Li8Te3S (Pm-3m)

Li8Te3S was built from Li2S (Fm-3m) by replacing 75% of the S by Te in an ordered pattern.

How was it computed?
PBEsol: plane-wave DFT (VASP), gave the structure
PET-OMAD-S: machine-learned potential, relaxed for itself

Computing times, on virtual CPUs of a shared server
Method | k-points | One run
PBEsol (VASP) | 4×4×4 | not given
r2SCAN+D3(BJ) (GPAW) | 4×4×4 | 61 s on 2 CPUs
PET-OMAD-S | n/a | under 1 s on 1 CPU
One run is the wall time to compute the 12-atom cell from scratch, at fixed geometry with those k-points, plus any analysis of its bands, orbitals and charges, which differs between methods.

Spin-orbit coupling is left out of the properties listed below, though the crystal holds Te. The thermal expansion is from quasi-harmonic theory to first order, for the perfect crystal. Against 85 measured crystals, PBEsol's mean coefficient was typically 8% off in insulators and 12% in metals, mostly too low, and one time in ten a quarter off or more. The phonons were computed in supercells, with k-meshes of their own. The learned potential's expansion is only a rough guide: typically 10% off PBEsol's, and at times a third or more. The heat capacity is that of harmonic phonons and any free electrons at the static lattice, with the work of expansion. Against 97 measured crystals, PBEsol's heat capacity was typically 1.5% off, and one time in ten 5% or more.

Where are the atoms?
data_Li8Te3S
_symmetry_space_group_name_H-M 'Pm-3m'
_symmetry_Int_Tables_number 221
_cell_length_a 6.253
_cell_length_b 6.253
_cell_length_c 6.253
_cell_angle_alpha 90
_cell_angle_beta 90
_cell_angle_gamma 90
loop_
_atom_site_label
_atom_site_fract_x
_atom_site_fract_y
_atom_site_fract_z
Li1 0.263 0.263 0.263
Te1 0 0 0.5
S1 0.5 0.5 0.5

What does the calculation predict?
Band gap (eV): PBEsol gives 2.26
Volume per atom (Å³): PBEsol gives 20.38, PET-OMAD-S gives 20.38
Mean linear thermal expansion coefficient at 300 K (10⁻⁶/K): PBEsol gives 25.1, PET-OMAD-S gives 26.0
Heat capacity at constant pressure at 300 K (J/(K·mol of atoms)): PBEsol gives 22.7, PET-OMAD-S gives 22.9

In PBEsol the gap is direct in this ordered cell; the valence edge is mainly Te p; the conduction edge is mainly Li p and Te s. r2SCAN+D3(BJ) in the program GPAW disagrees on the band gap, giving 2.83 eV.

What is known of its stability?
At 0 K, PBEsol finds no imaginary vibration at the zone centre. Its PBEsol energy of mixing from Li2S and Li2Te in the Fm-3m structure is +27 meV/atom.